Relaxed structures: Mn2FeNi

A uniaxial stress strained Mn2FeNi along [100]. Positive strain is tensile. The atoms and the rest of the lattice relaxed, so that the only stress is the imposed one.

Mn2FeNi (P4mm), +1.5% uniaxial strain along [100], spin-polarized, relaxed in PBEsol (VASP) (doubtful):
{"group": "Pmm2", "cell": {"a": 2.452, "b": 2.486, "c": 6.955}, "sites": [["Fe", "1a", 0, 0, 0.0042], ["Mn", "1a", 0, 0, 0.4951], ["Mn", "1d", 0.5, 0.5, 0.2505], ["Ni", "1d", 0.5, 0.5, 0.7502]]}

Mn2FeNi (P4mm), +3% uniaxial strain along [100], spin-polarized, relaxed in PBEsol (VASP) (doubtful):
{"group": "Pmm2", "cell": {"a": 2.457, "b": 2.522, "c": 6.905}, "sites": [["Fe", "1a", 0, 0, 0.0041], ["Mn", "1a", 0, 0, 0.4951], ["Mn", "1d", 0.5, 0.5, 0.2502], ["Ni", "1d", 0.5, 0.5, 0.7506]]}

Mn2FeNi (P4mm), +4.5% uniaxial strain along [100], spin-polarized, relaxed in PBEsol (VASP) (doubtful):
{"group": "Pmm2", "cell": {"a": 2.462, "b": 2.559, "c": 6.854}, "sites": [["Fe", "1a", 0, 0, 0.004], ["Mn", "1a", 0, 0, 0.4951], ["Mn", "1d", 0.5, 0.5, 0.25], ["Ni", "1d", 0.5, 0.5, 0.7509]]}

Mn2FeNi (P4mm), +4.5% uniaxial strain along [100], other dimensions held, spin-polarized, relaxed in PBEsol (VASP) (doubtful):
{"group": "Pmm2", "cell": {"a": 2.449, "b": 2.559, "c": 7.003}, "sites": [["Fe", "1a", 0, 0, 0.0035], ["Mn", "1a", 0, 0, 0.4955], ["Mn", "1d", 0.5, 0.5, 0.2503], ["Ni", "1d", 0.5, 0.5, 0.7507]]}
